Relaxed structures: SnGe2SeTe2

Biaxial strain was applied to SnGe2SeTe2 in the (001) plane. Positive strain is tensile. Indices refer to the conventional cell of the ordered crystal (Imm2). The atoms and the rest of the lattice relaxed, so that the only stress is the imposed one.

SnGe2SeTe2 (Imm2), +1.2% biaxial strain in the (001) plane, relaxed in PBE (VASP):
{"group": "Imm2", "cell": {"a": 4.266, "b": 6.156, "c": 13.162}, "sites": [["Ge", "2a", 0, 0, 0.0096], ["Ge", "2a", 0, 0, 0.6715], ["Se", "2b", 0, 0.5, 0.9971], ["Sn", "2a", 0, 0, 0.3553], ["Te", "2b", 0, 0.5, 0.3155], ["Te", "2b", 0, 0.5, 0.651]]}

SnGe2SeTe2 (Imm2), +2.4% biaxial strain in the (001) plane, relaxed in PBE (VASP):
{"group": "Imm2", "cell": {"a": 4.316, "b": 6.229, "c": 13.059}, "sites": [["Ge", "2a", 0, 0, 0.0096], ["Ge", "2a", 0, 0, 0.6718], ["Se", "2b", 0, 0.5, 0.9967], ["Sn", "2a", 0, 0, 0.3551], ["Te", "2b", 0, 0.5, 0.3159], ["Te", "2b", 0, 0.5, 0.651]]}

SnGe2SeTe2 (Imm2), +3.6% biaxial strain in the (001) plane, relaxed in PBE (VASP):
{"group": "Imm2", "cell": {"a": 4.367, "b": 6.302, "c": 12.965}, "sites": [["Ge", "2a", 0, 0, 0.0096], ["Ge", "2a", 0, 0, 0.672], ["Se", "2b", 0, 0.5, 0.9963], ["Sn", "2a", 0, 0, 0.355], ["Te", "2b", 0, 0.5, 0.3162], ["Te", "2b", 0, 0.5, 0.651]]}

SnGe2SeTe2 (Imm2), +3.6% biaxial strain in the (001) plane, other dimensions held, relaxed in PBE (VASP):
{"group": "Imm2", "cell": {"a": 4.367, "b": 6.302, "c": 13.279}, "sites": [["Ge", "2a", 0, 0, 0.0115], ["Ge", "2a", 0, 0, 0.6738], ["Se", "2b", 0, 0.5, 0.9945], ["Sn", "2a", 0, 0, 0.3566], ["Te", "2b", 0, 0.5, 0.3142], ["Te", "2b", 0, 0.5, 0.6494]]}
